Relaxed structures: Tl2ZrBr6

The outermost plane of Br on both faces of a (001) film of Tl2ZrBr6 was replaced by Cl or I. The film has 18 atoms in its cell. They relaxed, at the in-plane lattice that an earlier step gave it.

A (001) film of Tl2ZrBr6, about 12 Å thick (on the ordered crystal's own axes), relaxed in PBEsol:
18
Lattice="7.329 0 0 -3.6645 6.3541 0 0 0 23.105" pbc="T T F"
Br 0 6.189 6.487
Tl 0 0.401 7.307
Br 1.867 3.084 7.292
Br 5.462 3.084 7.292
Zr 0 4.52 8.42
Br -1.81 5.898 9.757
Br 1.81 5.898 9.757
Tl 3.665 2.367 10.04
Br 0 2.772 10.403
Br 3.665 4.299 12.702
Tl 0 4.705 13.065
Br 1.855 1.173 13.348
Br 5.474 1.173 13.348
Zr 3.665 2.552 14.685
Tl 0 0.317 15.798
Br -1.797 3.987 15.813
Br 1.797 3.987 15.813
Br 3.665 0.882 16.618

A (001) film of Tl2ZrBr6, about 12 Å thick (on the ordered crystal's own axes), with Cl for the outermost Br, relaxed in PBEsol:
18
Lattice="7.329 0 0 -3.6645 6.3541 0 0 0 23.14" pbc="T T F"
Cl 0 6.214 6.708
Br 1.877 3.16 7.281
Br 5.452 3.16 7.281
Tl 0 0.494 7.465
Zr 0 4.561 8.425
Br -1.797 5.878 9.847
Br 1.797 5.878 9.847
Tl 3.665 2.41 10.102
Br 0 2.73 10.365
Br 3.665 4.341 12.775
Tl 0 4.661 13.038
Br 1.868 1.194 13.293
Br 5.461 1.194 13.293
Zr 3.665 2.51 14.715
Tl 0 0.224 15.675
Br -1.788 3.911 15.859
Br 1.788 3.911 15.859
Cl 3.665 0.858 16.432

A (001) film of Tl2ZrBr6, about 12 Å thick (on the ordered crystal's own axes), with I for the outermost Br, relaxed in PBEsol:
18
Lattice="7.329 0 0 -3.6645 6.3541 0 0 0 23.14" pbc="T T F"
I 0 6.157 6.207
Tl 0 0.323 7.181
Br 1.865 3.014 7.339
Br 5.464 3.014 7.339
Zr 0 4.47 8.446
Br -1.816 5.907 9.697
Br 1.816 5.907 9.697
Tl 3.665 2.33 10.036
Br 0 2.788 10.462
Br 3.665 4.283 12.678
Tl 0 4.741 13.104
Br 1.848 1.164 13.443
Br 5.481 1.164 13.443
Zr 3.665 2.601 14.694
Br -1.799 4.057 15.801
Br 1.799 4.057 15.801
Tl 0 0.394 15.959
I 3.665 0.915 16.933
